Relaxed structures: CoPd5Br2

In a sheet of CoPd5Br2, every Co atom was replaced by V, Ni or Zn. Each began in the structure of CoPd5Br2, and the atoms and the in-plane lattice relaxed within its symmetry.

A sheet of VPd5Br2, spin-polarized, relaxed in PBEsol:
8
Lattice="3.8916 0 0 0 3.8916 0 0 0 20.3057" pbc="T T F"
Br 0 0 6.516
Pd 1.946 0 8.329
Pd 0 1.946 8.329
Pd 0 0 10.153
V 1.946 1.946 10.153
Pd 1.946 0 11.977
Pd 0 1.946 11.977
Br 0 0 13.789

A sheet of NiPd5Br2, spin-polarized, relaxed in PBEsol:
8
Lattice="3.8719 0 0 0 3.8719 0 0 0 20.2336" pbc="T T F"
Br 0 0 6.51
Pd 1.936 0 8.294
Pd 0 1.936 8.294
Pd 0 0 10.117
Ni 1.936 1.936 10.117
Pd 1.936 0 11.94
Pd 0 1.936 11.94
Br 0 0 13.724

A sheet of ZnPd5Br2, relaxed in PBEsol:
8
Lattice="3.9006 0 0 0 3.9006 0 0 0 20.3057" pbc="T T F"
Br 0 0 6.576
Pd 1.95 0 8.308
Pd 0 1.95 8.308
Pd 0 0 10.153
Zn 1.95 1.95 10.153
Pd 1.95 0 11.997
Pd 0 1.95 11.997
Br 0 0 13.73
